Relaxed structures: Hf2S3Se

One point defect at a time was put into Hf2S3Se: S interstitial; Se interstitial; Hf interstitial. The perfect cell has 24 atoms. Its lattice was held, and the atoms relaxed.

Hf2S3Se (Pm), relaxed in r2SCAN+D3(BJ):
{"group": "Pm", "cell": {"a": 5.986, "b": 3.661, "c": 6.334, "beta": 90.14}, "sites": [["Hf", "1a", 0.9922, 0, 0.9976], ["Hf", "1b", 0.9957, 0.5, 0.5023], ["S", "1a", 0.2334, 0, 0.6674], ["S", "1a", 0.7599, 0, 0.3325], ["S", "1b", 0.7565, 0.5, 0.8332], ["Se", "1b", 0.2624, 0.5, 0.1669]]}

Hf2S3Se (Pm), relaxed in r2SCAN+D3(BJ)-ATM:
{"group": "Pm", "cell": {"a": 6.029, "b": 3.665, "c": 6.341, "beta": 90.13}, "sites": [["Hf", "1a", 0.9924, 0, 0.9977], ["Hf", "1b", 0.9955, 0.5, 0.5023], ["S", "1a", 0.2314, 0, 0.6673], ["S", "1a", 0.7616, 0, 0.3324], ["S", "1b", 0.7584, 0.5, 0.8333], ["Se", "1b", 0.2607, 0.5, 0.167]]}

A neutral S interstitial in Hf2S3Se (Pm), 24-atom cell, relaxed in r2SCAN+D3(BJ):
25
Lattice="-5.9784 0 6.327 5.9938 0 6.3413 -5.9861 7.3223 -0.0071" pbc="T T T"
S -1.384 1.724 1.05
S -4.607 3.675 2.154
S -4.607 7.308 2.154
Hf 0.001 1.835 3.126
Hf -6.05 5.492 3.168
S -1.374 0.035 4.256
S -1.438 3.612 4.294
Se -4.301 1.714 5.229
Se 1.685 1.947 5.236
Se -4.409 5.492 5.316
Hf 0.175 0.156 6.295
Hf -5.811 3.505 6.288
Hf 0.032 3.734 6.325
Hf 0.032 7.249 6.325
S -1.376 1.937 7.384
S -1.434 5.492 7.394
S -7.807 4.466 7.489
S -7.807 6.518 7.489
S -4.573 3.722 8.452
S -4.573 7.261 8.452
Hf -6.278 5.492 9.3
Hf 0.009 1.826 9.46
S -1.431 0.049 10.628
S -1.366 3.626 10.59
Se -4.432 5.492 11.47

A neutral S interstitial in Hf2S3Se (Pm), 24-atom cell, relaxed in rVV10:
25
Lattice="-5.9565 0 6.393 5.974 0 6.4095 -5.9653 7.4013 -0.0082" pbc="T T T"
S -1.408 1.741 1.061
S -4.584 3.717 2.181
S -4.584 7.385 2.181
Hf -0.009 1.85 3.154
Hf -6.05 5.551 3.201
S -1.393 0.036 4.31
S -1.457 3.657 4.336
Se -4.249 1.724 5.281
Se 1.716 1.976 5.289
Se -4.352 5.551 5.364
Hf 0.199 0.16 6.363
Hf -5.766 3.54 6.354
Hf 0.021 3.777 6.389
Hf 0.021 7.325 6.389
S -1.399 1.96 7.462
S -1.465 5.551 7.472
S -7.79 4.51 7.564
S -7.79 6.592 7.564
S -4.521 3.755 8.545
S -4.521 7.347 8.545
Hf -6.246 5.551 9.393
Hf 0 1.851 9.555
S -1.449 0.044 10.738
S -1.384 3.664 10.711
Se -4.379 5.551 11.598

A neutral S interstitial in Hf2S3Se (Pm), 24-atom cell, relaxed in r2SCAN+D3(BJ)-ATM:
25
Lattice="-6.0216 0 6.3346 6.0365 0 6.3483 -6.029 7.3305 -0.0069" pbc="T T T"
S -1.382 1.724 1.051
S -4.645 3.679 2.156
S -4.645 7.317 2.156
Hf 0.003 1.836 3.129
Hf -6.087 5.498 3.171
S -1.373 0.034 4.258
S -1.438 3.614 4.301
Se -4.343 1.72 5.236
Se 1.686 1.945 5.243
Se -4.455 5.498 5.327
Hf 0.169 0.157 6.303
Hf -5.86 3.509 6.296
Hf 0.036 3.739 6.331
Hf 0.036 7.257 6.331
S -1.374 1.941 7.393
S -1.429 5.498 7.402
S -7.86 4.471 7.5
S -7.86 6.525 7.5
S -4.622 3.729 8.462
S -4.622 7.267 8.462
Hf -6.329 5.498 9.311
Hf 0.01 1.829 9.47
S -1.43 0.051 10.642
S -1.366 3.632 10.6
Se -4.474 5.498 11.481

A neutral Se interstitial in Hf2S3Se (Pm), 24-atom cell, relaxed in r2SCAN+D3(BJ):
25
Lattice="-5.9784 0 6.327 5.9938 0 6.3413 -5.9861 7.3223 -0.0071" pbc="T T T"
S -1.39 1.68 1.059
S -4.615 3.685 2.167
S -4.625 7.312 2.166
Hf -0.005 1.837 3.124
Hf -6.069 5.5 3.17
S -1.36 0.053 4.262
S -1.437 3.612 4.313
Se -4.308 1.721 5.244
Se 1.715 1.973 5.214
Se -4.4 5.48 5.305
Hf 0.257 0.178 6.284
Hf -5.834 3.521 6.292
Hf 0.049 3.749 6.327
Hf 0.03 7.256 6.319
S -1.351 1.939 7.377
S -1.434 5.486 7.39
Se -7.896 6.549 7.427
S -7.822 4.365 7.531
S -4.571 3.727 8.443
S -4.565 7.263 8.465
Hf -6.278 5.472 9.302
Hf 0.016 1.827 9.467
S -1.426 0.051 10.625
S -1.375 3.63 10.593
Se -4.429 5.492 11.459

A neutral Se interstitial in Hf2S3Se (Pm), 24-atom cell, relaxed in rVV10:
25
Lattice="-5.9565 0 6.393 5.974 0 6.4095 -5.9653 7.4013 -0.0082" pbc="T T T"
S -1.419 1.691 1.071
S -4.594 3.728 2.193
S -4.605 7.389 2.194
Hf -0.02 1.852 3.154
Hf -6.072 5.56 3.202
S -1.38 0.055 4.317
S -1.457 3.657 4.357
Se -4.256 1.73 5.299
Se 1.747 2.004 5.263
Se -4.342 5.539 5.351
Hf 0.29 0.184 6.353
Hf -5.789 3.559 6.359
Hf 0.038 3.794 6.391
Hf 0.015 7.335 6.382
S -1.373 1.962 7.456
S -1.467 5.544 7.468
Se -7.881 6.625 7.497
S -7.802 4.403 7.611
S -4.518 3.759 8.535
S -4.51 7.35 8.558
Hf -6.243 5.528 9.394
Hf 0.008 1.852 9.562
S -1.444 0.047 10.732
S -1.392 3.669 10.716
Se -4.378 5.551 11.587

A neutral Se interstitial in Hf2S3Se (Pm), 24-atom cell, relaxed in r2SCAN+D3(BJ)-ATM:
25
Lattice="-6.0216 0 6.3346 6.0365 0 6.3483 -6.029 7.3305 -0.0069" pbc="T T T"
S -1.388 1.681 1.06
S -4.652 3.688 2.168
S -4.662 7.32 2.167
Hf -0.003 1.838 3.127
Hf -6.106 5.506 3.173
S -1.359 0.052 4.264
S -1.435 3.614 4.32
Se 1.717 1.971 5.221
Se -4.35 1.727 5.251
Se -4.447 5.486 5.316
Hf 0.25 0.179 6.291
Hf -5.885 3.524 6.301
Hf 0.053 3.753 6.334
Hf 0.035 7.263 6.326
S -1.349 1.943 7.386
S -1.429 5.492 7.398
Se -7.951 6.558 7.439
S -7.876 4.372 7.542
S -4.621 3.734 8.452
S -4.615 7.268 8.474
Hf -6.33 5.478 9.313
Hf 0.017 1.83 9.478
S -1.425 0.054 10.64
S -1.375 3.635 10.602
Se -4.471 5.499 11.471

A neutral Hf interstitial in Hf2S3Se (Pm), 24-atom cell, relaxed in r2SCAN+D3(BJ):
25
Lattice="-5.9784 0 6.327 5.9938 0 6.3413 -5.9861 7.3223 -0.0071" pbc="T T T"
S -1.464 1.834 1.059
S 1.436 0 2.11
S -4.594 3.641 2.089
Hf -0.028 1.915 3.158
Hf -6.014 5.408 3.151
S -1.437 3.669 4.232
S -1.448 0 4.256
Se -4.376 1.893 5.229
Se 1.609 1.855 5.264
Se -4.378 5.467 5.257
Hf 5.882 0 6.331
Hf -2.959 0 6.396
Hf 0.103 0 6.372
Hf -0.05 3.636 6.36
Hf -6.036 3.686 6.353
S -1.521 1.828 7.404
S -7.507 5.494 7.397
S -1.456 5.489 7.393
S -4.586 3.682 8.423
S 1.465 0 8.489
Hf -0.023 1.797 9.474
Hf -6.009 5.526 9.467
S -1.469 0 10.535
S -1.429 3.653 10.567
Se -4.368 5.429 11.563

A neutral Hf interstitial in Hf2S3Se (Pm), 24-atom cell, relaxed in rVV10:
25
Lattice="-5.9565 0 6.393 5.974 0 6.4095 -5.9653 7.4013 -0.0082" pbc="T T T"
S -1.494 1.859 1.071
S 1.436 0 2.141
S -4.551 3.681 2.109
Hf -0.033 1.942 3.191
Hf -5.998 5.46 3.183
S -1.449 0 4.3
S -1.459 3.71 4.278
Se -4.34 1.926 5.276
Se 1.647 1.883 5.316
Se -4.318 5.519 5.307
Hf 0.143 0 6.438
Hf 5.826 0 6.4
Hf -6.019 3.727 6.422
Hf -0.053 3.674 6.43
Hf -2.954 0 6.47
S -1.527 1.854 7.487
S -7.492 5.547 7.479
S -1.486 5.542 7.473
S -4.542 3.721 8.51
S 1.497 0 8.585
Hf -0.022 1.816 9.572
Hf -5.987 5.585 9.564
S -1.495 0 10.64
S -1.45 3.691 10.68
Se -4.331 5.475 11.677

A neutral Hf interstitial in Hf2S3Se (Pm), 24-atom cell, relaxed in r2SCAN+D3(BJ)-ATM:
25
Lattice="-6.0216 0 6.3346 6.0365 0 6.3483 -6.029 7.3305 -0.0069" pbc="T T T"
S -1.46 1.834 1.058
S 1.444 0 2.11
S -4.639 3.643 2.092
Hf -0.028 1.915 3.162
Hf -6.057 5.415 3.156
S -1.436 3.673 4.238
S -1.456 0 4.262
Se -4.413 1.891 5.237
Se 1.607 1.855 5.271
Se -4.422 5.475 5.264
Hf 5.933 0 6.34
Hf -2.978 0 6.403
Hf 0.092 0 6.377
Hf -0.049 3.639 6.368
Hf -6.078 3.691 6.361
S -1.527 1.828 7.411
S -7.556 5.503 7.404
S -1.453 5.496 7.4
S -4.632 3.687 8.434
S 1.46 0 8.495
Hf -0.024 1.798 9.485
Hf -6.053 5.533 9.478
S -1.468 0 10.551
S -1.428 3.657 10.58
Se -4.406 5.439 11.578
